Relaxed structures: CuGaS2

In CuGaS2, one S atom in 16 was replaced by C, Te or I. All runs used one cell of 32 atoms, in which the atoms and the lattice relaxed.

C substituting for S in CuGaS2 (I-42d), 1 in 16, spin-polarized, relaxed in r2SCAN:
32
Lattice="-5.2181 -5.3556 0.0425 -5.2181 5.3556 0.0425 -5.1339 0 -10.3294" pbc="T T T"
Cu -10.348 0.026 -10.266
Cu -5.15 0.022 -10.319
Ga -12.886 -2.636 -10.175
S -9.05 -1.332 -8.971
S -11.722 1.306 -8.974
S -9.07 4.014 -8.981
S -6.296 1.379 -8.879
Ga -7.726 0.013 -7.686
Cu -10.429 2.687 -7.711
Ga -13.133 0.106 -7.535
Cu -10.054 -2.836 -7.33
C -9.079 -4.209 -6.408
S -11.677 -1.348 -6.433
S -6.482 -1.348 -6.383
S -9.079 1.352 -6.408
Cu -8.105 -2.836 -5.486
Ga -5.026 0.106 -5.281
Ga -10.432 0.013 -5.13
Cu -7.729 2.687 -5.106
S -6.644 -3.977 -3.98
S -3.87 -1.342 -3.878
S -9.108 -1.332 -3.845
S -6.436 1.306 -3.842
Ga -5.272 -2.636 -2.641
Cu -7.81 0.026 -2.55
Cu -2.572 0.022 -2.582
Ga -5.173 2.678 -2.543
S -9.181 1.354 -1.283
S -6.512 -1.32 -1.243
S -3.843 1.354 -1.204
S -6.512 4.021 -1.243
Ga -2.633 -2.677 0.014

C substituting for S in CuGaS2 (I-42d), 1 in 16, spin-polarized, relaxed in PBEsol:
32
Lattice="-5.1854 -5.3043 0.0415 -5.1854 5.3043 0.0415 -5.1035 0 -10.3094" pbc="T T T"
Cu -10.3 -5.281 -10.251
Ga -12.807 -2.618 -10.156
Cu -10.282 0.016 -10.243
S -11.624 1.289 -8.955
S -9.032 3.974 -8.962
S -9.014 -1.325 -8.948
S -6.233 1.367 -8.862
Ga -7.672 0.012 -7.667
Cu -10.362 2.663 -7.693
Ga -13.055 0.115 -7.517
Cu -9.984 -2.782 -7.35
C -9.023 -4.139 -6.397
S -11.604 -1.364 -6.429
S -6.442 -1.364 -6.365
S -9.023 1.362 -6.397
Cu -8.063 -2.782 -5.443
Ga -4.991 0.115 -5.276
Ga -10.375 0.012 -5.126
Cu -7.684 2.663 -5.1
S -6.628 -3.938 -3.972
S -3.829 -1.33 -3.873
S -9.033 -1.325 -3.845
S -6.422 1.289 -3.838
Ga -5.24 -2.618 -2.637
Cu -7.764 0.016 -2.55
Cu -2.561 0.023 -2.583
Ga -5.145 2.649 -2.538
S -9.12 1.312 -1.281
S -6.472 -1.288 -1.242
S -3.823 1.312 -1.202
S -6.472 4.01 -1.242
Ga -2.613 -2.655 0.012

Te substituting for S in CuGaS2 (I-42d), 1 in 16, relaxed in r2SCAN:
32
Lattice="-5.371 -5.3635 0.007 -5.371 5.3635 0.007 -5.3571 0 -10.5875" pbc="T T T"
Ga -13.389 2.679 -10.567
Cu -10.735 5.327 -10.559
S -9.356 -1.289 -9.317
S -12.013 1.331 -9.305
S -6.737 1.328 -9.307
S -9.368 3.967 -9.297
Cu -10.871 -2.523 -8.134
Ga -13.335 -0.073 -8.038
Ga -8.043 0.01 -7.929
Cu -10.725 2.678 -7.934
Te -9.391 -3.898 -6.609
S -12.08 -1.344 -6.6
S -6.701 -1.344 -6.618
S -9.391 1.333 -6.609
Ga -10.738 0.01 -5.29
Cu -8.056 2.678 -5.285
Ga -5.446 -0.073 -5.18
Cu -7.91 -2.523 -5.085
S -6.673 -4.036 -3.919
S -4.042 -1.396 -3.928
S -9.425 -1.289 -3.902
S -6.768 1.331 -3.913
Cu -2.675 -0.036 -2.666
Ga -5.392 2.679 -2.652
Ga -5.341 -2.726 -2.585
Cu -8.067 0.002 -2.566
S -4.03 1.327 -1.393
S -6.712 -1.377 -1.316
S -6.712 4.01 -1.316
S -9.394 1.327 -1.238
Cu -5.357 0.002 -0.065
Ga -2.712 2.638 -0.053

Te substituting for S in CuGaS2 (I-42d), 1 in 16, relaxed in PBEsol:
32
Lattice="-5.3298 -5.3248 0.0055 -5.3298 5.3248 0.0055 -5.3189 0 -10.5563" pbc="T T T"
Ga -13.29 2.659 -10.535
Cu -10.657 5.288 -10.53
S -9.312 -1.276 -9.291
S -11.901 1.321 -9.277
S -6.664 1.319 -9.282
S -9.327 3.936 -9.271
Cu -10.796 -2.5 -8.112
Ga -13.237 -0.077 -8.019
Ga -7.982 0.011 -7.906
Cu -10.644 2.654 -7.913
Te -9.32 -3.852 -6.591
S -11.995 -1.359 -6.58
S -6.646 -1.359 -6.603
S -9.32 1.349 -6.591
Ga -10.659 0.011 -5.277
Cu -7.996 2.654 -5.27
Ga -5.404 -0.077 -5.164
Cu -7.845 -2.5 -5.071
S -6.647 -4.005 -3.907
S -3.983 -1.389 -3.918
S -9.329 -1.276 -3.892
S -6.74 1.321 -3.906
Cu -2.654 -0.037 -2.659
Ga -5.299 -2.706 -2.577
Cu -8.006 0.005 -2.561
Ga -5.351 2.659 -2.648
S -3.999 1.292 -1.394
S -6.661 -1.34 -1.313
S -6.661 4.005 -1.313
S -9.323 1.292 -1.233
Cu -5.316 0.005 -0.066
Ga -2.693 2.619 -0.056

I substituting for S in CuGaS2 (I-42d), 1 in 16, relaxed in r2SCAN:
32
Lattice="-5.3662 -5.3768 -0.016 -5.3662 5.3768 -0.016 -5.3981 0 -10.7309" pbc="T T T"
Cu -5.414 -0.005 -10.696
S -9.433 -1.29 -9.471
S -12.02 1.418 -9.5
S -9.468 3.952 -9.475
S -6.789 1.362 -9.435
Ga -13.158 -0.258 -8.381
Cu -10.977 -2.454 -8.286
Ga -8.105 0.009 -8.092
Cu -10.739 2.658 -8.068
S -6.747 -1.355 -6.814
I -9.411 -4.082 -6.725
S -9.411 1.34 -6.725
S -12.075 -1.355 -6.635
Ga -10.716 0.009 -5.358
Cu -8.083 2.658 -5.382
Cu -7.845 -2.454 -5.163
Ga -5.663 -0.258 -5.068
S -6.666 -4.015 -3.999
S -3.987 -1.425 -3.959
S -9.389 -1.29 -3.978
S -6.801 1.418 -3.949
Cu -2.676 -0.005 -2.722
Ga -5.396 2.731 -2.681
Ga -5.324 -2.73 -2.62
Cu -8.049 0.019 -2.623
S -6.712 -1.377 -1.359
S -4.038 1.337 -1.439
S -6.712 4.088 -1.359
S -9.386 1.337 -1.279
Cu -5.374 0.019 -0.096
Ga -2.734 2.647 -0.082
Ga -2.662 -2.646 -0.022

I substituting for S in CuGaS2 (I-42d), 1 in 16, relaxed in PBEsol:
32
Lattice="-5.3253 -5.3353 -0.0172 -5.3253 5.3353 -0.0172 -5.3596 0 -10.6949" pbc="T T T"
Cu -5.378 -0.004 -10.663
S -11.909 1.407 -9.467
S -9.387 -1.278 -9.441
S -6.714 1.352 -9.403
S -9.428 3.921 -9.442
Ga -13.074 -0.252 -8.353
Cu -10.884 -2.45 -8.245
Ga -8.044 0.01 -8.064
Cu -10.658 2.633 -8.036
S -6.69 -1.363 -6.786
I -9.341 -4.021 -6.704
S -9.341 1.356 -6.704
S -11.991 -1.363 -6.621
Cu -8.023 2.633 -5.372
Ga -10.637 0.01 -5.343
Cu -7.798 -2.45 -5.162
Ga -5.608 -0.252 -5.054
S -6.642 -3.984 -3.987
S -9.294 -1.278 -3.967
S -3.928 -1.414 -3.948
S -6.773 1.407 -3.94
Cu -2.653 -0.004 -2.71
Ga -5.351 2.707 -2.673
Ga -5.286 -2.706 -2.614
Cu -7.99 0.019 -2.618
S -6.661 -1.336 -1.356
S -4.005 1.301 -1.432
S -6.661 4.077 -1.356
S -9.317 1.301 -1.28
Cu -5.332 0.019 -0.094
Ga -2.711 2.629 -0.081
Ga -2.646 -2.628 -0.022
